Tetragonal ZnPb4SSe4 from first principles

This crystal was built from MgPb4SSe4 (I4/m; itself made from PbSe by substitution) by replacing Mg by Zn.

r2SCAN: meta-GGA DFT (VASP), gave the structure
HSE06: hybrid DFT (VASP), at the r2SCAN geometry
PBEsol: plane-wave DFT (VASP), relaxed for itself

Computing times, on virtual CPUs of a shared Intel Xeon server
Method | k-points | One run
r2SCAN (VASP) | 5×5×5 | not given
r2SCAN (GPAW) | 5×5×5 | 5.4 min on 4 CPUs
PBEsol (VASP) | 5×5×5 | not given
rSCAN (VASP) | 5×5×5 | not given
HSE06 (VASP) | 3×3×3 | not given
One run is the wall time to compute the 10-atom cell from scratch, at fixed geometry with those k-points, plus any analysis of its bands, orbitals and charges, which differs between methods.

A machine-learned potential finds that this structure, once disturbed, distorts and gains at least 34 meV per atom. Spin-orbit coupling is left out of the properties listed below, though the crystal holds Pb. The formation energy's elemental references include the S8 molecule.

The crystal is tetragonal (I4/m). Its primitive cell in fractional coordinates:
a, b, c = 7.309, 7.309, 7.309 Å; α, β, γ = 100.1°, 100.1°, 130.47°
Zn 0.5 0.5 0
S 0 0 0
Se 0.2348 0.4071 0.6419
Se 0.7652 0.5929 0.3581
Se 0.4071 0.7652 0.1723
Se 0.5929 0.2348 0.8277
Pb 0.9046 0.2901 0.1947
Pb 0.0954 0.7099 0.8053
Pb 0.7099 0.9046 0.6144
Pb 0.2901 0.0954 0.3856

Band gap (eV): r2SCAN gives 0.92, HSE06 gives 1.21, PBEsol gives 0.49
Formation energy (eV/atom): r2SCAN gives −0.617, PBEsol gives −0.483
Volume per atom (Å³): r2SCAN gives 26.97, PBEsol gives 25.98
Harmonic-mean electron mass (m_e): r2SCAN gives 0.241, PBEsol gives 0.230
Harmonic-mean hole mass (m_e): r2SCAN gives 0.27, PBEsol gives 0.23

In r2SCAN the gap is indirect; the valence edge is mainly Se p and Pb s; the conduction edge is mainly Pb p and Zn s.

At 0 K, the machine-learned potential PET-MAD-S 1.6 finds it unstable, with imaginary vibration at the zone centre (down to 127i cm⁻¹).